Relaxed structures: SrCa3Mg6Ga2

In SrCa3Mg6Ga2, every Mg atom was replaced by Zn, Ag or Pb. Each began in the structure of SrCa3Mg6Ga2, and the atoms and the lattice relaxed within its symmetry.

SrCa3Mg6Ga2 (R3m), relaxed in LDA (VASP):
{"group": "R3m", "cell": {"a": 5.941, "c": 29.06}, "sites": [["Ca", "3a", 0, 0, 0.3142], ["Ca", "3a", 0, 0, 0.6862], ["Ca", "3a", 0, 0, 0.8131], ["Ga", "3a", 0, 0, 0.0003], ["Ga", "3a", 0, 0, 0.4996], ["Mg", "9b", 0.0007, 0.5003, 0.2515], ["Mg", "9b", 0.1673, 0.3347, 0.0821], ["Sr", "3a", 0, 0, 0.1861]]}

SrCa3Mg6Ga2 (R3m), relaxed in r2SCAN+SOC (our DFT code):
{"group": "R3m", "cell": {"a": 6.07, "c": 29.827}, "sites": [["Ca", "3a", 0, 0, 0.1872], ["Ca", "3a", 0, 0, 0.3137], ["Ca", "3a", 0, 0, 0.6859], ["Ga", "3a", 0, 0, 0.5003], ["Ga", "3a", 0, 0, 0.9997], ["Mg", "9b", 0.0011, 0.5006, 0.2513], ["Mg", "9b", 0.1669, 0.3339, 0.0818], ["Sr", "3a", 0, 0, 0.8139]]}

SrCa3Mg6Ga2 (R3m), relaxed in MS-PBEl (VASP):
{"group": "R3m", "cell": {"a": 6.155, "c": 30.183}, "sites": [["Ca", "3a", 0, 0, 0.314], ["Ca", "3a", 0, 0, 0.686], ["Ca", "3a", 0, 0, 0.8132], ["Ga", "3a", 0, 0, 0.0006], ["Ga", "3a", 0, 0, 0.4994], ["Mg", "9b", 0.0009, 0.5004, 0.2514], ["Mg", "9b", 0.1672, 0.3344, 0.0821], ["Sr", "3a", 0, 0, 0.1862]]}

SrCa3Mg6Ga2 (R3m), relaxed in HSE06 (our DFT code):
{"group": "R3m", "cell": {"a": 6.107, "c": 30.003}, "sites": [["Ca", "3a", 0, 0, 0.1872], ["Ca", "3a", 0, 0, 0.3138], ["Ca", "3a", 0, 0, 0.6859], ["Ga", "3a", 0, 0, 0.5002], ["Ga", "3a", 0, 0, 0.9998], ["Mg", "9b", 0.001, 0.5005, 0.2512], ["Mg", "9b", 0.1671, 0.3341, 0.0819], ["Sr", "3a", 0, 0, 0.8138]]}

SrCa3Mg6Ga2 (R3m), relaxed in vdW-DF (SIESTA):
{"group": "R3m", "cell": {"a": 6.143, "c": 30.407}, "sites": [["Ca", "3a", 0, 0, 0.314], ["Ca", "3a", 0, 0, 0.6866], ["Ca", "3a", 0, 0, 0.8122], ["Ga", "3a", 0, 0, 0.0002], ["Ga", "3a", 0, 0, 0.4997], ["Mg", "9b", 0.0009, 0.5005, 0.2518], ["Mg", "9b", 0.1674, 0.3348, 0.0819], ["Sr", "3a", 0, 0, 0.1864]]}

SrCa3Zn6Ga2 (R3m), relaxed in PBEsol (our DFT code):
{"group": "R3m", "cell": {"a": 5.504, "c": 27.155}, "sites": [["Ca", "3a", 0, 0, 0.3135], ["Ca", "3a", 0, 0, 0.6868], ["Ca", "3a", 0, 0, 0.8118], ["Ga", "3a", 0, 0, 0.0008], ["Ga", "3a", 0, 0, 0.4988], ["Sr", "3a", 0, 0, 0.1874], ["Zn", "9b", 0.0024, 0.5012, 0.2516], ["Zn", "9b", 0.1679, 0.3359, 0.082]]}

SrCa3Zn6Ga2 (R3m), relaxed in r2SCAN+SOC (our DFT code):
{"group": "R3m", "cell": {"a": 5.547, "c": 27.47}, "sites": [["Ca", "3a", 0, 0, 0.3136], ["Ca", "3a", 0, 0, 0.6866], ["Ca", "3a", 0, 0, 0.8117], ["Ga", "3a", 0, 0, 0.0026], ["Ga", "3a", 0, 0, 0.4964], ["Sr", "3a", 0, 0, 0.1877], ["Zn", "9b", 0.0024, 0.5012, 0.2519], ["Zn", "9b", 0.1678, 0.3356, 0.0819]]}

SrCa3Zn6Ga2 (R3m), relaxed in HSE06 (our DFT code):
{"group": "R3m", "cell": {"a": 5.628, "c": 27.997}, "sites": [["Ca", "3a", 0, 0, 0.1881], ["Ca", "3a", 0, 0, 0.3138], ["Ca", "3a", 0, 0, 0.6863], ["Ga", "3a", 0, 0, 0.5051], ["Ga", "3a", 0, 0, 0.9962], ["Sr", "3a", 0, 0, 0.8125], ["Zn", "9b", 0.0016, 0.5008, 0.2513], ["Zn", "9b", 0.1679, 0.3359, 0.0814]]}

SrCa3Ag6Ga2 (R3m), relaxed in PBEsol (our DFT code):
{"group": "R3m", "cell": {"a": 5.719, "c": 26.957}, "sites": [["Ag", "9b", 0.0001, 0.5, 0.7488], ["Ag", "9b", 0.0011, 0.5006, 0.2512], ["Ca", "3a", 0, 0, 0.188], ["Ca", "3a", 0, 0, 0.3133], ["Ca", "3a", 0, 0, 0.6856], ["Ga", "3a", 0, 0, 0], ["Ga", "3a", 0, 0, 0.5006], ["Sr", "3a", 0, 0, 0.8124]]}

SrCa3Ag6Ga2 (R3m), relaxed in r2SCAN+SOC (our DFT code):
{"group": "R3m", "cell": {"a": 5.766, "c": 27.394}, "sites": [["Ag", "9b", 0.0002, 0.5001, 0.7486], ["Ag", "9b", 0.0011, 0.5005, 0.2513], ["Ca", "3a", 0, 0, 0.1881], ["Ca", "3a", 0, 0, 0.3136], ["Ca", "3a", 0, 0, 0.6851], ["Ga", "3a", 0, 0, 0.5008], ["Ga", "3a", 0, 0, 0], ["Sr", "3a", 0, 0, 0.8124]]}

SrCa3Ag6Ga2 (R3m), relaxed in HSE06 (our DFT code):
{"group": "R3m", "cell": {"a": 5.825, "c": 27.841}, "sites": [["Ag", "9b", 0.1668, 0.3336, 0.5846], ["Ag", "9b", 0.1672, 0.3344, 0.0821], ["Ca", "3a", 0, 0, 0.315], ["Ca", "3a", 0, 0, 0.6863], ["Ca", "3a", 0, 0, 0.8119], ["Ga", "3a", 0, 0, 0.0001], ["Ga", "3a", 0, 0, 0.4992], ["Sr", "3a", 0, 0, 0.1875]]}

SrCa3Pb6Ga2 (R3m), unstable to distortion according to a learned potential, relaxed in PBEsol (our DFT code):
{"group": "R3m", "cell": {"a": 6.525, "c": 28.392}, "sites": [["Ca", "3a", 0, 0, 0.3159], ["Ca", "3a", 0, 0, 0.6848], ["Ca", "3a", 0, 0, 0.8146], ["Ga", "3a", 0, 0, 0.4997], ["Ga", "3a", 0, 0, 0], ["Pb", "9b", 0.1669, 0.3339, 0.584], ["Pb", "9b", 0.1673, 0.3346, 0.0822], ["Sr", "3a", 0, 0, 0.1863]]}

SrCa3Pb6Ga2 (R3m), unstable to distortion according to a learned potential, relaxed in LDA (VASP):
{"group": "R3m", "cell": {"a": 6.459, "c": 28.043}, "sites": [["Ca", "3a", 0, 0, 0.1854], ["Ca", "3a", 0, 0, 0.3151], ["Ca", "3a", 0, 0, 0.6842], ["Ga", "3a", 0, 0, 0], ["Ga", "3a", 0, 0, 0.5003], ["Pb", "9b", 0.0004, 0.5002, 0.7493], ["Pb", "9b", 0.0012, 0.5006, 0.2512], ["Sr", "3a", 0, 0, 0.8136]]}

SrCa3Pb6Ga2 (R3m), unstable to distortion according to a learned potential, relaxed in r2SCAN+SOC (our DFT code):
{"group": "R3m", "cell": {"a": 6.635, "c": 28.171}, "sites": [["Ca", "3a", 0, 0, 0.1843], ["Ca", "3a", 0, 0, 0.3164], ["Ca", "3a", 0, 0, 0.683], ["Ga", "3a", 0, 0, 0.0002], ["Ga", "3a", 0, 0, 0.5004], ["Pb", "9b", 0.0003, 0.5001, 0.7494], ["Pb", "9b", 0.0019, 0.5009, 0.2512], ["Sr", "3a", 0, 0, 0.8138]]}

SrCa3Pb6Ga2 (R3m), unstable to distortion according to a learned potential, relaxed in MS-PBEl (VASP):
{"group": "R3m", "cell": {"a": 6.594, "c": 28.979}, "sites": [["Ca", "3a", 0, 0, 0.3159], ["Ca", "3a", 0, 0, 0.6851], ["Ca", "3a", 0, 0, 0.814], ["Ga", "3a", 0, 0, 0.0001], ["Ga", "3a", 0, 0, 0.5], ["Pb", "9b", 0.1674, 0.3348, 0.5841], ["Pb", "9b", 0.1676, 0.3352, 0.0822], ["Sr", "3a", 0, 0, 0.1861]]}

SrCa3Pb6Ga2 (R3m), unstable to distortion according to a learned potential, relaxed in HSE06 (our DFT code):
{"group": "R3m", "cell": {"a": 6.606, "c": 28.754}, "sites": [["Ca", "3a", 0, 0, 0.1852], ["Ca", "3a", 0, 0, 0.3159], ["Ca", "3a", 0, 0, 0.6841], ["Ga", "3a", 0, 0, 0.4998], ["Ga", "3a", 0, 0, 0.9996], ["Pb", "9b", 0.0043, 0.5021, 0.7493], ["Pb", "9b", 0.005, 0.5025, 0.2511], ["Sr", "3a", 0, 0, 0.8142]]}

SrCa3Pb6Ga2 (R3m), unstable to distortion according to a learned potential, relaxed in vdW-DF (SIESTA):
{"group": "R3m", "cell": {"a": 6.847, "c": 29.308}, "sites": [["Ca", "3a", 0, 0, 0.1848], ["Ca", "3a", 0, 0, 0.316], ["Ca", "3a", 0, 0, 0.6832], ["Ga", "3a", 0, 0, 0.0001], ["Ga", "3a", 0, 0, 0.5003], ["Pb", "9b", 0.0006, 0.5003, 0.7493], ["Pb", "9b", 0.0028, 0.5014, 0.2513], ["Sr", "3a", 0, 0, 0.814]]}

SrCa3Pb6Ga2 (R3m), held on the lattice of SrCa3Mg6Ga2, relaxed in r2SCAN (our DFT code):
{"group": "R3m", "cell": {"a": 6.068, "c": 29.84}, "sites": [["Ca", "3a", 0, 0, 0.315], ["Ca", "3a", 0, 0, 0.6861], ["Ca", "3a", 0, 0, 0.8132], ["Ga", "3a", 0, 0, 0.0001], ["Ga", "3a", 0, 0, 0.4996], ["Pb", "9b", 0.0012, 0.5006, 0.2513], ["Pb", "9b", 0.1672, 0.3344, 0.082], ["Sr", "3a", 0, 0, 0.1859]]}

SrCa3Pb6Ga2 (R3m), held on the lattice of SrCa3Mg6Ga2, relaxed in PBEsol (our DFT code):
{"group": "R3m", "cell": {"a": 6.031, "c": 29.523}, "sites": [["Ca", "3a", 0, 0, 0.3149], ["Ca", "3a", 0, 0, 0.686], ["Ca", "3a", 0, 0, 0.8134], ["Ga", "3a", 0, 0, 0.0001], ["Ga", "3a", 0, 0, 0.4997], ["Pb", "9b", 0.0009, 0.5005, 0.2511], ["Pb", "9b", 0.1671, 0.3341, 0.0822], ["Sr", "3a", 0, 0, 0.186]]}

SrCa3Pb6Ga2 (R3m), held on the lattice of SrCa3Mg6Ga2, relaxed in r2SCAN+SOC (our DFT code):
{"group": "R3m", "cell": {"a": 6.07, "c": 29.826}, "sites": [["Ca", "3a", 0, 0, 0.1871], ["Ca", "3a", 0, 0, 0.3137], ["Ca", "3a", 0, 0, 0.6852], ["Ga", "3a", 0, 0, 0.5004], ["Ga", "3a", 0, 0, 0.9999], ["Pb", "9b", 0.001, 0.5005, 0.2514], ["Pb", "9b", 0.1672, 0.3344, 0.0819], ["Sr", "3a", 0, 0, 0.8138]]}

SrCa3Pb6Ga2 (R3m), held on the lattice of SrCa3Mg6Ga2, relaxed in HSE06 (our DFT code):
{"group": "R3m", "cell": {"a": 6.104, "c": 30.036}, "sites": [["Ca", "3a", 0, 0, 0.1867], ["Ca", "3a", 0, 0, 0.314], ["Ca", "3a", 0, 0, 0.685], ["Ga", "3a", 0, 0, 0.5003], ["Ga", "3a", 0, 0, 0.9999], ["Pb", "9b", 0.0011, 0.5005, 0.2513], ["Pb", "9b", 0.1674, 0.3348, 0.082], ["Sr", "3a", 0, 0, 0.814]]}
